TlHCl (I4/mmm)

TlHCl was modelled from InHCl (P-1) by replacing In by Tl.

Method
The geometry is from r2SCAN (our DFT code, 500 eV cutoff) under symmetry constraints. Single-point runs followed with the hybrid HSE06 (VASP). Values from PBEsol (VASP) follow a separate relaxation.

Computing times, on virtual CPUs of a shared AMD EPYC server
Method | k-points | One run
r2SCAN (our DFT code) | 6×6×6 | 31 s on 1 CPU
PBEsol (VASP) | 6×6×6 | not given
mBJ (VASP) | 6×6×6 | not given
MN15-L (VASP) | 6×6×6 | not given
HSE06 (VASP) | 3×3×3 | not given
DD-r2SCANH (our DFT code) | 3×3×3 | 36 s on 1 CPU
HSE06+BSE (VASP) | 7×7×7 | not given
One run is the wall time to compute the 6-atom cell from scratch, at fixed geometry with those k-points, plus any analysis of its bands, orbitals and charges, which differs between methods. One run of DD-r2SCANH (our DFT code) leaves out the run for its permittivity. The time of a method with +BSE in its name includes its semilocal bands and screening, but not the run whose gap it borrows.

Spin-orbit coupling is left out of the properties listed below, though the crystal holds Tl.

Structure
The crystal is tetragonal (I4/mmm). Its primitive cell in POSCAR format:
TlHCl
1.0
4.4111 -0.0039 0.2319
0.0025 4.4171 0.0273
1.7339 2.1512 9.1255
H Cl Tl
2 2 2
Direct
0.4793 0.4793 0.5414
0.5207 0.5207 0.4586
0.3155 0.3155 0.8691
0.6845 0.6845 0.1309
0.1531 0.1531 0.1938
0.8469 0.8469 0.8062

Stability
At 0 K, r2SCAN finds no imaginary vibration at the zone centre, though PBEsol finds it unstable, with imaginary vibration at the zone centre (down to 45i cm⁻¹).

Properties
Property | Method and value
Band gap (eV) | r2SCAN gives 3.91, HSE06 gives 4.35, PBEsol gives 3.26
Formation energy (eV/atom) | r2SCAN gives −0.764, PBEsol gives −0.625
Volume per atom (Å³) | r2SCAN gives 29.29, PBEsol gives 27.76
Mean static permittivity | r2SCAN gives 11.2

In r2SCAN the gap is nearly direct; the valence edge is mainly Cl p and Tl s; the conduction edge is mainly Tl p. In our DFT code, PBEsol gives a volume per atom of 28.46 Å³ (while in VASP it gives 27.76 Å³). Local-orbital LDA in the program CP2K disagrees on the volume per atom, giving 22.68 Å³. The hybrid DD-r2SCANH in our DFT code disagrees on the band gap, giving 5.69 eV. BLYP in our DFT code has no result, as its relaxation didn't settle in 14 steps. Excitons were added by the Bethe-Salpeter equation (HSE06+BSE, in VASP), on r2SCAN bands moved rigidly to the gap of HSE06. In tests, such excitons' binding energies lay 10 to 90% above those of published calculations. The ions are held still. In a polar crystal their screening weakens the real binding, at times severalfold if it is well under 1 eV. The equation's k-mesh and limited bands can put its refractive index 5% off, or 10% near the absorption edge. HSE06's gap is often 1 to 3 eV too narrow in a wide-gap crystal, and about 1 eV in a thin film, which puts the excitons too low by as much, and an index up to 15% too high. In HSE06+BSE, the lowest direct exciton's binding energy is 0.81 eV, the lowest bright exciton's energy is 3.56 eV and the mean refractive index at 589 nm is 2.11. The binding energy counts from the smallest direct gap, and that exciton is bright.